Computed properties of IrPt2NiSi2 (R-3m)

This crystal was built from CoPt2NiSi2 (R-3m; itself made from NiSi2 by substitution) by replacing Co by Ir.

We optimised the atoms and lattice with plane-wave LDA, keeping the symmetry.

Computing times, on virtual CPUs of a shared Intel Xeon (Granite Rapids) server
Method | k-points | One run
LDA | 12×12×12 | 3.3 min on 1 CPU
r2SCAN | 12×12×12 | 2.5 min on 1 CPU
One run is the wall time to compute the 6-atom cell from scratch, at fixed geometry with those k-points, plus any analysis of its bands, orbitals and charges, which differs between methods.

The cell's proportions changed by 27% as it relaxed. A machine-learned potential finds that this structure, once disturbed, distorts and gains at least 109 meV per atom. The density of states is a broadened average over interpolated bands, and can be 20% or more from the value at the Fermi level itself. The properties listed below are for a state with no moment on Ni.

data_IrPt2NiSi2
_symmetry_space_group_name_H-M 'R-3m'
_symmetry_Int_Tables_number 166
_cell_length_a 3.366
_cell_length_b 3.366
_cell_length_c 26.525
_cell_angle_alpha 90
_cell_angle_beta 90
_cell_angle_gamma 120
loop_
_atom_site_label
_atom_site_fract_x
_atom_site_fract_y
_atom_site_fract_z
Si1 0 0 0.1189
Ir1 0 0 0
Ni1 0 0 0.5
Pt1 0 0 0.4037

Property | LDA
Formation energy (eV/atom) | −0.152
Volume per atom (Å³) | 14.46
Density of states at E_F (states/eV per atom) | 0.60

It has no band gap in LDA, and the states at the Fermi level are mainly Ir d and Pt d. The machine-learned potential SevenNet-l3i5 has no result, as it relaxes the parent to another structure.